Relaxed structures: In4AlP2As3

In In4AlP2As3, one In atom in 12 (site 2 of 4) was replaced by Ge, Sn or Hg. All runs used one cell of 30 atoms, in which the atoms and the lattice relaxed.

In4AlP2As3 (P1), relaxed in r2SCAN:
30
Lattice="-1.613 -4.1971 5.7129 1.6116 -8.3909 -5.7108 9.2884 2.0981 5.7164" pbc="T T T"
As 2.886 -6.294 -2.313
P 6.975 -6.293 -1.16
In 2.418 -8.391 -0.824
In 2.418 -4.195 -0.825
In 6.493 -8.391 0.248
In 6.494 -4.195 0.248
P 4.085 -8.392 1.113
P 4.085 -4.196 1.112
In 10.414 -4.195 1.453
As 7.968 -4.196 2.45
In 3.763 -10.489 2.543
As 7.967 -8.392 2.451
In 3.763 -6.293 2.543
In 3.764 -2.097 2.542
As 1.273 -6.295 3.399
As 1.274 -2.099 3.398
Al 7.595 -6.294 3.747
Al 7.595 -2.098 3.746
P 5.363 -6.294 4.552
P 5.363 -2.098 4.552
In 0.806 -4.196 4.887
As 9.171 -10.49 5.635
As 9.172 -6.294 5.634
As 9.172 -2.098 5.633
In 4.881 -4.196 5.96
P 2.473 -4.197 6.824
In 8.801 -4.196 7.165
In 8.802 0 7.165
As 6.355 -4.198 8.162
Al 5.983 -2.099 9.459

In4AlP2As3 (P1), relaxed in PBEsol:
30
Lattice="-1.6067 -4.1839 5.6907 1.6042 -8.363 -5.6878 9.2538 2.0917 5.6948" pbc="T T T"
As 2.877 -6.272 -2.302
P 6.941 -6.272 -1.152
In 2.411 -8.363 -0.818
In 2.412 -4.181 -0.819
In 6.465 -8.363 0.245
In 6.465 -4.181 0.244
P 4.069 -8.364 1.111
P 4.07 -4.181 1.11
In 10.375 -4.18 1.451
As 7.934 -8.365 2.437
As 7.935 -4.183 2.436
In 3.752 -10.454 2.533
In 3.752 -6.272 2.532
In 3.753 -2.09 2.531
As 1.271 -6.274 3.387
As 1.272 -2.092 3.386
Al 7.563 -6.274 3.732
Al 7.564 -2.091 3.731
P 5.335 -6.273 4.538
P 5.336 -2.091 4.537
In 0.806 -4.182 4.871
As 9.14 -10.456 5.617
As 9.141 -6.273 5.616
As 9.142 -2.091 5.615
In 4.86 -4.182 5.933
P 2.464 -4.183 6.8
In 8.769 -4.182 7.14
In 8.77 0 7.139
As 6.329 -4.184 8.126
Al 5.958 -2.093 9.421

Ge substituting for In (site 2 of 4) in In4AlP2As3 (P1), 1 in 12, relaxed in r2SCAN:
30
Lattice="-1.6062 -4.197 5.7033 1.5972 -8.3626 -5.6828 9.3029 2.0906 5.7166" pbc="T T T"
As 2.9 -6.259 -2.301
P 6.949 -6.344 -1.079
In 2.451 -8.366 -0.812
In 2.423 -4.171 -0.803
Ge 6.492 -8.365 0.284
In 6.492 -4.189 0.281
P 4.203 -8.391 1.086
P 4.089 -4.173 1.138
In 10.412 -4.163 1.486
As 7.899 -8.393 2.416
In 3.802 -6.29 2.538
As 7.956 -4.169 2.483
In 3.79 -10.478 2.564
In 3.757 -2.073 2.574
As 1.298 -6.303 3.372
As 1.26 -2.107 3.385
Al 7.587 -6.282 3.748
Al 7.588 -2.066 3.781
P 5.367 -6.286 4.569
P 5.346 -2.009 4.618
In 0.803 -4.209 4.87
As 9.162 -10.456 5.645
As 9.198 -6.299 5.613
As 9.186 -2.098 5.639
In 4.883 -4.174 5.966
P 2.474 -4.202 6.807
In 8.82 -4.208 7.154
In 8.792 0.002 7.153
As 6.371 -4.201 8.153
Al 5.97 -2.133 9.46

Ge substituting for In (site 2 of 4) in In4AlP2As3 (P1), 1 in 12, relaxed in PBEsol:
30
Lattice="-1.6005 -4.1808 5.6795 1.5909 -8.3329 -5.661 9.2747 2.0844 5.6953" pbc="T T T"
As 2.897 -6.233 -2.289
P 6.919 -6.33 -1.065
In 2.45 -8.336 -0.809
In 2.42 -4.152 -0.794
Ge 6.464 -8.337 0.282
In 6.469 -4.175 0.281
P 4.189 -8.361 1.087
P 4.078 -4.155 1.139
In 10.381 -4.144 1.488
As 7.865 -8.362 2.395
In 3.797 -6.266 2.528
As 7.93 -4.15 2.472
In 3.784 -10.445 2.553
In 3.747 -2.061 2.564
As 1.298 -6.28 3.354
As 1.255 -2.099 3.367
Al 7.561 -6.258 3.732
Al 7.561 -2.054 3.767
P 5.346 -6.265 4.554
P 5.323 -1.996 4.604
In 0.801 -4.194 4.848
As 9.135 -10.41 5.623
As 9.179 -6.277 5.588
As 9.164 -2.089 5.618
In 4.864 -4.157 5.938
P 2.467 -4.186 6.775
In 8.795 -4.194 7.124
In 8.76 0.006 7.121
As 6.352 -4.184 8.112
Al 5.947 -2.126 9.421

Sn substituting for In (site 2 of 4) in In4AlP2As3 (P1), 1 in 12, relaxed in r2SCAN:
30
Lattice="-1.6176 -4.2109 5.7376 1.6105 -8.4011 -5.7243 9.3482 2.1012 5.7478" pbc="T T T"
As 2.894 -6.298 -2.322
P 7.014 -6.265 -1.176
In 2.405 -8.401 -0.838
In 2.43 -4.2 -0.823
Sn 6.533 -8.398 0.276
In 6.523 -4.181 0.276
P 4.079 -8.407 1.118
P 4.105 -4.205 1.119
In 10.467 -4.195 1.475
As 8.047 -8.41 2.512
As 8.01 -4.201 2.475
In 3.768 -10.522 2.559
In 3.777 -6.294 2.569
In 3.78 -2.102 2.554
As 1.28 -6.313 3.414
As 1.294 -2.113 3.422
Al 7.627 -6.29 3.792
Al 7.659 -2.099 3.777
P 5.387 -6.311 4.577
P 5.407 -2.128 4.563
In 0.812 -4.214 4.912
As 9.225 -10.508 5.678
As 9.215 -6.309 5.666
As 9.234 -2.106 5.668
In 4.911 -4.219 6.004
P 2.493 -4.214 6.852
In 8.861 -4.209 7.207
In 8.892 0 7.204
As 6.4 -4.214 8.202
Al 6.037 -2.129 9.518

Sn substituting for In (site 2 of 4) in In4AlP2As3 (P1), 1 in 12, relaxed in PBEsol:
30
Lattice="-1.6111 -4.1963 5.7141 1.6027 -8.3708 -5.7005 9.3174 2.0946 5.7266" pbc="T T T"
As 2.887 -6.272 -2.31
P 6.981 -6.247 -1.161
In 2.404 -8.371 -0.835
In 2.425 -4.182 -0.813
Sn 6.505 -8.37 0.276
In 6.496 -4.166 0.277
P 4.066 -8.379 1.118
P 4.091 -4.187 1.121
In 10.431 -4.176 1.476
As 8.012 -8.38 2.497
As 7.981 -4.183 2.464
In 3.768 -2.09 2.545
In 3.76 -10.488 2.55
In 3.771 -6.27 2.559
As 1.28 -6.293 3.397
As 1.289 -2.107 3.405
Al 7.597 -6.265 3.777
Al 7.631 -2.087 3.765
P 5.381 -2.117 4.55
P 5.362 -6.289 4.562
In 0.812 -4.201 4.893
As 9.193 -6.288 5.643
As 9.208 -2.099 5.649
As 9.196 -10.466 5.658
In 4.89 -4.204 5.977
P 2.486 -4.2 6.822
In 8.833 -4.196 7.18
In 8.859 0.003 7.174
As 6.379 -4.2 8.162
Al 6.014 -2.126 9.479

Hg substituting for In (site 2 of 4) in In4AlP2As3 (P1), 1 in 12, relaxed in r2SCAN:
30
Lattice="-1.6253 -4.1707 5.7206 1.6154 -8.3579 -5.7355 9.2865 2.1022 5.7162" pbc="T T T"
As 2.892 -6.28 -2.326
P 6.99 -6.258 -1.187
In 2.41 -8.361 -0.802
In 2.412 -4.18 -0.831
Hg 6.458 -8.351 0.185
In 6.497 -4.189 0.218
P 4.086 -8.346 1.097
P 4.086 -4.18 1.092
In 10.412 -4.177 1.448
As 7.953 -8.334 2.414
As 7.968 -4.178 2.429
In 3.771 -10.416 2.544
In 3.757 -6.275 2.529
In 3.79 -2.09 2.547
As 1.264 -6.25 3.399
As 1.289 -2.073 3.396
Al 7.584 -6.275 3.731
Al 7.582 -2.084 3.734
P 5.35 -6.254 4.543
P 5.37 -2.074 4.54
In 0.798 -4.159 4.908
As 9.167 -10.432 5.615
As 9.158 -6.25 5.631
As 9.167 -2.064 5.626
In 4.876 -4.146 5.941
P 2.472 -4.156 6.833
In 8.785 -4.154 7.174
In 8.769 0.015 7.196
As 6.34 -4.156 8.156
Al 5.961 -2.052 9.456

Hg substituting for In (site 2 of 4) in In4AlP2As3 (P1), 1 in 12, relaxed in PBEsol:
30
Lattice="-1.619 -4.1543 5.6966 1.608 -8.3251 -5.7118 9.2516 2.0949 5.6934" pbc="T T T"
As 2.884 -6.256 -2.317
P 6.954 -6.242 -1.173
In 2.403 -8.328 -0.793
In 2.405 -4.164 -0.826
Hg 6.432 -8.316 0.182
In 6.468 -4.173 0.212
P 4.082 -8.313 1.089
P 4.071 -4.163 1.089
In 10.372 -4.16 1.446
As 7.912 -8.302 2.386
As 7.933 -4.162 2.415
In 3.76 -10.372 2.533
In 3.745 -6.252 2.515
In 3.782 -2.082 2.536
As 1.262 -6.225 3.385
As 1.29 -2.063 3.383
Al 7.552 -6.253 3.713
Al 7.548 -2.076 3.718
P 5.321 -6.229 4.525
P 5.342 -2.055 4.531
In 0.798 -4.142 4.891
As 9.135 -10.391 5.595
As 9.126 -6.224 5.61
As 9.135 -2.054 5.606
In 4.854 -4.129 5.912
P 2.464 -4.139 6.807
In 8.751 -4.136 7.147
In 8.738 0.016 7.174
As 6.312 -4.138 8.117
Al 5.935 -2.041 9.415
